Relaxed structures: PrAu2In

Films of PrAu2In with (110) faces were cut to different thicknesses. Each has the bulk's composition, and bare surfaces. The in-plane lattice was held at the bulk's, and all atoms relaxed.

PrAu2In (Fm-3m), spin-polarized, relaxed in PBEsol (VASP):
{"group": "Fm-3m", "cell": {"a": 7.001}, "sites": [["Au", "8c", 0.25, 0.25, 0.25], ["In", "4b", 0, 0, 0.5], ["Pr", "4a", 0, 0, 0]]}

PrAu2In (Fm-3m), spin-polarized, relaxed in LDA+U (our DFT code):
{"group": "Fm-3m", "cell": {"a": 6.966}, "sites": [["Au", "8c", 0.25, 0.25, 0.25], ["In", "4b", 0, 0, 0.5], ["Pr", "4a", 0, 0, 0]]}

PrAu2In (Fm-3m), spin-polarized, relaxed in r2SCAN (our DFT code):
{"group": "Fm-3m", "cell": {"a": 7.114}, "sites": [["Au", "8c", 0.25, 0.25, 0.25], ["In", "4b", 0, 0, 0.5], ["Pr", "4a", 0, 0, 0]]}

The (110) surface of PrAu2In (Fm-3m), 5.0 Å film, spin-polarized, relaxed in PBEsol (VASP):
8
Lattice="4.9505 0 0 0 7.001 0 0 0 15.475" pbc="T T F"
Au 0 1.522 6.455
Pr 2.475 3.501 6.506
Au 0 5.479 6.455
In 2.475 0 6.747
In 0 3.501 8.728
Pr 0 0 8.969
Au 2.475 1.978 9.02
Au 2.475 5.023 9.02

The (110) surface of PrAu2In (Fm-3m), 5.0 Å film, spin-polarized, relaxed in LDA+U (our DFT code):
8
Lattice="4.9255 0 0 0 6.9657 0 0 0 15.475" pbc="T T F"
Au 0 1.599 6.418
Au 0 5.366 6.418
In 2.463 0 6.652
Pr 2.463 3.483 6.652
Pr 0 0 8.823
In 0 3.483 8.823
Au 2.463 1.883 9.057
Au 2.463 5.082 9.057

The (110) surface of PrAu2In (Fm-3m), 5.0 Å film, spin-polarized, relaxed in r2SCAN (VASP):
8
Lattice="4.9986 0 0 0 7.0691 0 0 0 15.475" pbc="T T F"
Pr 2.499 3.535 6.4
Au 0 1.5 6.456
Au 0 5.569 6.456
In 2.499 0 6.771
In 0 3.535 8.704
Au 2.499 2.035 9.019
Au 2.499 5.035 9.019
Pr 0 0 9.075
